Relaxed structures: HfO2

Biaxial strain was applied to HfO2 in the (001) plane. Positive strain is tensile. The atoms and the rest of the lattice relaxed, so that the only stress is the imposed one.

HfO2 (P21/c), +0.75% biaxial strain in the (001) plane, relaxed in PBEsol (VASP):
{"group": "P2_1/c", "cell": {"a": 5.116, "b": 5.195, "c": 5.214, "beta": 99.9}, "sites": [["Hf", "4e", 0.2767, 0.0429, 0.2074], ["O", "4e", 0.0714, 0.1604, 0.8379], ["O", "4e", 0.4487, 0.7419, 0.9812]]}

HfO2 (P21/c), +1.5% biaxial strain in the (001) plane, other dimensions held, relaxed in PBEsol (VASP):
{"group": "P2_1/c", "cell": {"a": 5.154, "b": 5.234, "c": 5.248, "beta": 99.79}, "sites": [["Hf", "4e", 0.2759, 0.0437, 0.2077], ["O", "4e", 0.069, 0.1652, 0.8429], ["O", "4e", 0.4512, 0.7421, 0.9791]]}
